VWP2Cl2 (P-6m2)

This crystal was built from NbWP2Cl2 (P-6m2; itself made from WSe2 by substitution) by replacing Nb by V.

Structure relaxed by PBE+D3(BJ) in the program GPAW.

Computing times, on virtual CPUs of a shared server
Method | k-points | One run
PBE+D3(BJ) (GPAW) | 15×15×3 | 2.9 min on 2 CPUs
r2SCAN+rVV10 (VASP) | 15×15×3 | not given
One run is the wall time to compute the 6-atom cell from scratch, at fixed geometry with those k-points, plus any analysis of its bands, orbitals and charges, which differs between methods.

A machine-learned potential finds that this structure, once disturbed, distorts and gains at least 219 meV per atom. The density of states is a broadened average over interpolated bands, and can be 20% or more from the value at the Fermi level itself. The formation energy's elemental references include orthorhombic P. A review of the runs doubts the density of states, as the k-mesh, or the interpolation on it, may be too coarse.

Method | Formation energy (eV/atom) | Volume per atom (Å³) | Density of states at E_F (states/eV per atom)
PBE+D3(BJ) | −0.062 | 16.10 | 0.70

It has no band gap in PBE+D3(BJ), and the states at the Fermi level are mainly V d and W d.

The crystal is hexagonal (P-6m2). Its primitive cell in JSON:
{"lattice_angstrom": [[2.9297, 0.0, 0.0], [-1.4648, 2.5372, 0.0], [0.0, 0.0, 12.9988]], "species": ["P", "P", "Cl", "Cl", "V", "W"], "fractional": [[0.6667, 0.3333, 0.1358], [0.6667, 0.3333, 0.8642], [0.3333, 0.6667, 0.643], [0.3333, 0.6667, 0.357], [0.3333, 0.6667, 0.0], [0.6667, 0.3333, 0.5]]}